HoMnIn4 (Pmma)

The starting structure is that of CaRhIn4 (Pmma), with Ca replaced by Ho, and Rh replaced by Mn.

VASP relaxed the atoms and the lattice in PBE, with PBE PAW potentials (Mn_pv, In_d, Ho_3), a 520 eV cutoff, Gaussian smearing of 0.1 eV and 6×3×2 k-points along the computed cell's own vectors. The spins are collinear and spin–orbit coupling is left out, so no moment has an orbital part. An atom's moment is the part within a sphere round it, so the atoms' moments needn't add up to the cell's. In a test, such moments on V to Ni lay typically 0.2 to 0.4 μB from measured ordered moments. In a test, a search of spin orders like the one below ended with antiparallel spins for three in four known antiferromagnets, and with parallel ones for seven in eight ferromagnets.

Computing times, on virtual CPUs of a shared Intel Xeon server
Method | k-points | Work | Runs | Total CPU time
PBE (VASP) | 6×3×2 | 1 cell of 24 atoms, relaxed | 10 | 14 h
A total includes any relaxation, mostly from another method's geometry, and further runs for band edges, spin states, other properties or references, whose cells and meshes can differ.

The 4f electrons of Ho are frozen in the core, as in Ho³⁺, so no computed moment includes theirs. By Hund's rules the free ion has 10 μB, from spin and orbit together, and a crystal's field can lower that. The PBE formation energy is against the pure elements, each relaxed by the same method, and has no fitted corrections. In a test on known compounds, such values lay typically 0.05 eV per atom from measured enthalpies, and over 0.18 in one case of ten. It doesn't show whether the crystal is stable against other compounds.

The crystal is orthorhombic (Pmma). Its 24-atom cell in extended XYZ format, in Å:
24
Lattice="0 -4.2877 0 -8.644 0 0 0 0 -14.9622" pbc="T T T"
Mn -6.483 0 -9.009
Mn -2.161 0 -13.435
Mn -6.483 0 -1.528
Mn -2.161 0 -5.954
In 0 0 0
In -4.322 0 0
In -6.483 -2.144 -14.441
In -2.161 -2.144 -8.003
In -8.089 -2.144 -9.875
In -0.555 -2.144 -12.568
In -4.877 -2.144 -9.875
In -3.767 -2.144 -12.568
In 0 0 -7.481
In -4.322 0 -7.481
In -6.483 -2.144 -6.96
In -2.161 -2.144 -0.522
In -8.089 -2.144 -2.394
In -0.555 -2.144 -5.087
In -4.877 -2.144 -2.394
In -3.767 -2.144 -5.087
Ho -6.483 0 -11.99
Ho -2.161 0 -10.454
Ho -6.483 0 -4.509
Ho -2.161 0 -2.973

Spin moments in μB, without the 4f electrons of Ho, in the same order of atoms:
PBE: 2.64 −2.64 −2.64 2.64 0.07 0.07 0.03 −0.03 −0.04 0.04 −0.04 0.04 −0.07 −0.07 −0.03 0.03 0.04 −0.04 0.04 −0.04 −0.03 0.03 0.03 −0.03

Net spin moment of the 24-atom cell, without the 4f electrons of Ho: PBE gives 0.00 μB
Formation energy: PBE gives −0.086 eV/atom
Volume: PBE gives 23.11 Å³ per atom

In PBE the state given has antiparallel spins that cancel, and no gap or one of under 0.1 eV. Its spins started with sizes of 4 μB on Mn. The cell was doubled to hold this order. The crystal was first relaxed from a start with parallel spins, and two other patterns of signs were then tried at that geometry. The lower lay 15 meV per atom of Mn below the first state, so it was relaxed in its turn and is the one given. The first had parallel spins, with a net moment of 7.20 μB for this cell. An order that wasn't tried may lie lower. The relaxation kept the symmetry of the atoms and their starting spins. Any distortions of under 0.02 Å were then averaged out.